Relaxed structures: GeSiO4

Biaxial strain was applied to GeSiO4 in the (001) plane. Positive strain is tensile. Indices refer to the conventional cell of the ordered crystal (Cmmm). On the tetragonal axes of the simpler crystal in which Si and Ge aren't told apart, (001) is of the type {001}. The atoms and the rest of the lattice relaxed, so that the only stress is the imposed one.

GeSiO4 (Cmmm), -0.8% biaxial strain in the (001) plane, relaxed in PBE (VASP):
{"group": "Cmmm", "cell": {"a": 6.077, "b": 6.152, "c": 2.814}, "sites": [["Ge", "2a", 0, 0, 0], ["O", "4h", 0.2035, 0, 0.5], ["O", "4i", 0, 0.3145, 0], ["Si", "2c", 0, 0.5, 0.5]]}

GeSiO4 (Cmmm), +0.8% biaxial strain in the (001) plane, relaxed in PBE (VASP):
{"group": "Cmmm", "cell": {"a": 6.175, "b": 6.251, "c": 2.788}, "sites": [["Ge", "2a", 0, 0, 0], ["O", "4h", 0.2021, 0, 0.5], ["O", "4i", 0, 0.3162, 0], ["Si", "2c", 0, 0.5, 0.5]]}

GeSiO4 (Cmmm), +1.6% biaxial strain in the (001) plane, relaxed in PBE (VASP):
{"group": "Cmmm", "cell": {"a": 6.224, "b": 6.301, "c": 2.777}, "sites": [["Ge", "2a", 0, 0, 0], ["O", "4h", 0.2013, 0, 0.5], ["O", "4i", 0, 0.3172, 0], ["Si", "2c", 0, 0.5, 0.5]]}

GeSiO4 (Cmmm), +1.6% biaxial strain in the (001) plane, other dimensions held, relaxed in PBE (VASP):
{"group": "Cmmm", "cell": {"a": 6.224, "b": 6.301, "c": 2.801}, "sites": [["Ge", "2a", 0, 0, 0], ["O", "4h", 0.2012, 0, 0.5], ["O", "4i", 0, 0.3172, 0], ["Si", "2c", 0, 0.5, 0.5]]}
